Relaxed structures: Fe4IrAl5

The outermost plane of Al on both faces of a (110) film of Fe4IrAl5 was replaced by Zn, Ga or In. The film has 40 atoms in its cell. They relaxed, at the in-plane lattice that an earlier step gave it.

A (110) film of Fe4IrAl5, about 8 Å thick, spin-polarized, relaxed in PBEsol:
40
Lattice="14.3071 0 0 0 4.0765 0 0 0 19.1146" pbc="T T F"
Al 1.468 0 6.282
Al 4.328 0 6.276
Al 7.154 0 6.296
Al 9.979 0 6.276
Al 12.839 0 6.282
Ir 0 2.038 6.517
Fe 2.995 2.038 6.624
Fe 11.312 2.038 6.624
Fe 5.712 2.038 6.688
Fe 8.595 2.038 6.688
Fe 2.924 0 8.388
Fe 5.731 0 8.361
Fe 8.576 0 8.361
Fe 11.383 0 8.388
Ir 0 0 8.513
Al 1.518 2.038 8.579
Al 12.789 2.038 8.579
Al 4.313 2.038 8.693
Al 7.154 2.038 8.694
Al 9.995 2.038 8.693
Al 4.313 0 10.421
Al 7.154 0 10.42
Al 9.995 0 10.421
Al 1.518 0 10.535
Al 12.789 0 10.535
Ir 0 2.038 10.601
Fe 2.924 2.038 10.727
Fe 11.383 2.038 10.727
Fe 5.731 2.038 10.754
Fe 8.576 2.038 10.754
Fe 5.712 0 12.427
Fe 8.595 0 12.427
Fe 2.995 0 12.491
Fe 11.312 0 12.491
Ir 0 0 12.598
Al 1.468 2.038 12.832
Al 4.328 2.038 12.839
Al 7.154 2.038 12.818
Al 9.979 2.038 12.839
Al 12.839 2.038 12.832

A (110) film of Fe4IrAl5, about 8 Å thick, spin-polarized, relaxed in r2SCAN (doubtful):
40
Lattice="14.3071 0 0 0 4.0765 0 0 0 19.1146" pbc="T T F"
Al 7.154 0 5.716
Al 4.386 0 5.793
Al 9.921 0 5.793
Al 1.386 0 6.137
Al 12.921 0 6.137
Ir 0 2.038 6.485
Fe 5.808 2.038 6.498
Fe 8.499 2.038 6.498
Fe 3.091 2.038 6.551
Fe 11.216 2.038 6.551
Fe 3.114 0 8.04
Fe 5.871 0 7.992
Fe 8.436 0 7.992
Fe 11.194 0 8.04
Ir 0 0 8.521
Al 1.525 2.038 8.56
Al 12.782 2.038 8.56
Al 4.416 2.038 8.729
Al 7.154 2.038 8.743
Al 9.892 2.038 8.729
Al 4.416 0 10.385
Al 7.154 0 10.371
Al 9.892 0 10.385
Al 1.525 0 10.555
Al 12.782 0 10.555
Ir 0 2.038 10.593
Fe 3.114 2.038 11.075
Fe 5.871 2.038 11.123
Fe 8.436 2.038 11.123
Fe 11.194 2.038 11.075
Ir 0 0 12.63
Fe 3.091 0 12.563
Fe 5.808 0 12.616
Fe 8.499 0 12.616
Fe 11.216 0 12.563
Al 1.386 2.038 12.978
Al 12.921 2.038 12.978
Al 4.386 2.038 13.321
Al 9.921 2.038 13.321
Al 7.154 2.038 13.398

A (110) film of Fe4IrAl5, about 8 Å thick, with Zn for the outermost Al, spin-polarized, relaxed in PBEsol:
40
Lattice="14.3071 0 0 0 4.0765 0 0 0 19.5706" pbc="T T F"
Zn 4.39 0 6.221
Zn 7.154 0 6.21
Zn 9.917 0 6.221
Zn 1.448 0 6.322
Zn 12.859 0 6.322
Ir 0 2.038 6.776
Fe 2.995 2.038 6.896
Fe 5.762 2.038 6.916
Fe 8.545 2.038 6.916
Fe 11.312 2.038 6.896
Fe 3.004 0 8.33
Fe 5.772 0 8.345
Fe 8.535 0 8.345
Fe 11.303 0 8.33
Ir 0 0 8.725
Al 1.512 2.038 8.842
Al 12.796 2.038 8.842
Al 4.361 2.038 8.971
Al 7.154 2.038 8.978
Al 9.947 2.038 8.971
Al 4.361 0 10.6
Al 7.154 0 10.593
Al 9.947 0 10.6
Al 1.512 0 10.729
Al 12.796 0 10.729
Ir 0 2.038 10.845
Fe 3.004 2.038 11.241
Fe 5.772 2.038 11.226
Fe 8.535 2.038 11.226
Fe 11.303 2.038 11.241
Fe 2.995 0 12.675
Fe 5.762 0 12.655
Fe 8.545 0 12.655
Fe 11.312 0 12.675
Ir 0 0 12.795
Zn 1.448 2.038 13.249
Zn 12.859 2.038 13.249
Zn 4.39 2.038 13.35
Zn 9.917 2.038 13.35
Zn 7.154 2.038 13.36

A (110) film of Fe4IrAl5, about 8 Å thick, with Zn for the outermost Al, spin-polarized, relaxed in r2SCAN (doubtful):
40
Lattice="14.3071 0 0 0 4.0765 0 0 0 19.5706" pbc="T T F"
Zn 4.399 0 5.988
Zn 7.154 0 5.969
Zn 9.908 0 5.988
Zn 1.401 0 6.211
Zn 12.906 0 6.211
Ir 0 2.038 6.743
Fe 2.991 2.038 6.747
Fe 11.316 2.038 6.747
Fe 5.741 2.038 6.78
Fe 8.566 2.038 6.78
Fe 3.072 0 8.219
Fe 5.812 0 8.21
Fe 8.496 0 8.21
Fe 11.235 0 8.219
Ir 0 0 8.743
Al 1.499 2.038 8.805
Al 12.809 2.038 8.805
Al 4.375 2.038 8.962
Al 7.154 2.038 8.958
Al 9.932 2.038 8.962
Al 4.375 0 10.609
Al 7.154 0 10.613
Al 9.932 0 10.609
Al 1.499 0 10.765
Al 12.809 0 10.765
Ir 0 2.038 10.828
Fe 3.072 2.038 11.352
Fe 5.812 2.038 11.36
Fe 8.496 2.038 11.36
Fe 11.235 2.038 11.352
Ir 0 0 12.827
Fe 2.991 0 12.823
Fe 5.741 0 12.791
Fe 8.566 0 12.791
Fe 11.316 0 12.823
Zn 1.401 2.038 13.359
Zn 12.906 2.038 13.359
Zn 4.399 2.038 13.583
Zn 7.154 2.038 13.602
Zn 9.908 2.038 13.583

A (110) film of Fe4IrAl5, about 8 Å thick, with Ga for the outermost Al, spin-polarized, relaxed in PBEsol:
40
Lattice="14.3071 0 0 0 4.0765 0 0 0 19.5706" pbc="T T F"
Ga 1.496 0 6.454
Ga 4.337 0 6.486
Ga 7.154 0 6.499
Ga 9.97 0 6.486
Ga 12.811 0 6.454
Ir 0 2.038 6.751
Fe 2.993 2.038 6.844
Fe 11.314 2.038 6.844
Fe 5.726 2.038 6.891
Fe 8.581 2.038 6.891
Fe 2.929 0 8.612
Fe 5.738 0 8.587
Fe 8.569 0 8.587
Fe 11.378 0 8.612
Ir 0 0 8.741
Al 1.517 2.038 8.817
Al 12.79 2.038 8.817
Al 4.32 2.038 8.923
Al 7.154 2.038 8.927
Al 9.987 2.038 8.923
Al 4.32 0 10.648
Al 7.154 0 10.643
Al 9.987 0 10.648
Al 1.517 0 10.753
Al 12.79 0 10.753
Ir 0 2.038 10.829
Fe 2.929 2.038 10.959
Fe 5.738 2.038 10.984
Fe 8.569 2.038 10.984
Fe 11.378 2.038 10.959
Fe 2.993 0 12.727
Fe 5.726 0 12.679
Fe 8.581 0 12.679
Fe 11.314 0 12.727
Ir 0 0 12.82
Ga 1.496 2.038 13.116
Ga 4.337 2.038 13.085
Ga 7.154 2.038 13.071
Ga 9.97 2.038 13.085
Ga 12.811 2.038 13.116

A (110) film of Fe4IrAl5, about 8 Å thick, with Ga for the outermost Al, spin-polarized, relaxed in r2SCAN (doubtful):
40
Lattice="14.3071 0 0 0 4.0765 0 0 0 19.5706" pbc="T T F"
Ga 7.154 0 6.034
Ga 4.382 0 6.083
Ga 9.925 0 6.083
Ga 1.39 0 6.253
Ga 12.917 0 6.253
Ir 0 2.038 6.698
Fe 3.02 2.038 6.714
Fe 5.77 2.038 6.716
Fe 8.537 2.038 6.716
Fe 11.287 2.038 6.714
Fe 5.846 0 8.31
Fe 8.461 0 8.31
Fe 3.025 0 8.366
Fe 11.283 0 8.366
Ir 0 0 8.743
Al 1.503 2.038 8.8
Al 12.804 2.038 8.8
Al 4.389 2.038 8.93
Al 9.918 2.038 8.93
Al 7.154 2.038 8.956
Al 4.389 0 10.641
Al 7.154 0 10.614
Al 9.918 0 10.641
Al 1.503 0 10.771
Al 12.804 0 10.771
Ir 0 2.038 10.828
Fe 3.025 2.038 11.205
Fe 11.283 2.038 11.205
Fe 5.846 2.038 11.261
Fe 8.461 2.038 11.261
Ir 0 0 12.872
Fe 3.02 0 12.857
Fe 5.77 0 12.855
Fe 8.537 0 12.855
Fe 11.287 0 12.857
Ga 1.39 2.038 13.318
Ga 12.917 2.038 13.318
Ga 4.382 2.038 13.487
Ga 7.154 2.038 13.536
Ga 9.925 2.038 13.487

A (110) film of Fe4IrAl5, about 8 Å thick, with In for the outermost Al, spin-polarized, relaxed in PBEsol:
40
Lattice="14.3071 0 0 0 4.0765 0 0 0 19.5706" pbc="T T F"
In 4.349 0 5.826
In 7.154 0 5.816
In 9.959 0 5.826
In 1.503 0 5.995
In 12.804 0 5.995
Ir 0 2.038 6.78
Fe 3.088 2.038 6.937
Fe 5.753 2.038 6.883
Fe 8.555 2.038 6.883
Fe 11.219 2.038 6.937
Fe 5.801 0 8.29
Fe 8.506 0 8.29
Fe 3.019 0 8.395
Fe 11.288 0 8.395
Ir 0 0 8.729
Al 1.521 2.038 8.836
Al 12.787 2.038 8.836
Al 4.396 2.038 8.98
Al 7.154 2.038 8.966
Al 9.911 2.038 8.98
Al 4.396 0 10.591
Al 7.154 0 10.604
Al 9.911 0 10.591
Al 1.521 0 10.734
Al 12.787 0 10.734
Ir 0 2.038 10.842
Fe 3.019 2.038 11.176
Fe 11.288 2.038 11.176
Fe 5.801 2.038 11.28
Fe 8.506 2.038 11.28
Fe 3.088 0 12.634
Fe 11.219 0 12.634
Fe 5.753 0 12.687
Fe 8.555 0 12.687
Ir 0 0 12.791
In 1.503 2.038 13.576
In 12.804 2.038 13.576
In 4.349 2.038 13.744
In 9.959 2.038 13.744
In 7.154 2.038 13.755

A (110) film of Fe4IrAl5, about 8 Å thick, with In for the outermost Al, spin-polarized, relaxed in r2SCAN (doubtful):
40
Lattice="14.3071 0 0 0 4.0765 0 0 0 19.5706" pbc="T T F"
In 7.154 0 5.533
In 4.338 0 5.565
In 9.969 0 5.565
In 1.487 0 5.878
In 12.82 0 5.878
Ir 0 2.038 6.726
Fe 5.805 2.038 6.748
Fe 8.502 2.038 6.748
Fe 3.145 2.038 6.851
Fe 11.162 2.038 6.851
Fe 5.785 0 8.159
Fe 8.522 0 8.159
Fe 3.07 0 8.339
Fe 11.237 0 8.339
Ir 0 0 8.741
Al 1.494 2.038 8.793
Al 12.814 2.038 8.793
Al 4.424 2.038 8.976
Al 7.154 2.038 8.957
Al 9.883 2.038 8.976
Al 4.424 0 10.594
Al 7.154 0 10.613
Al 9.883 0 10.594
Al 1.494 0 10.777
Al 12.814 0 10.777
Ir 0 2.038 10.83
Fe 3.07 2.038 11.231
Fe 11.237 2.038 11.231
Fe 5.785 2.038 11.412
Fe 8.522 2.038 11.412
Fe 3.145 0 12.719
Fe 11.162 0 12.719
Ir 0 0 12.845
Fe 5.805 0 12.823
Fe 8.502 0 12.823
In 1.487 2.038 13.693
In 12.82 2.038 13.693
In 4.338 2.038 14.006
In 7.154 2.038 14.038
In 9.969 2.038 14.006
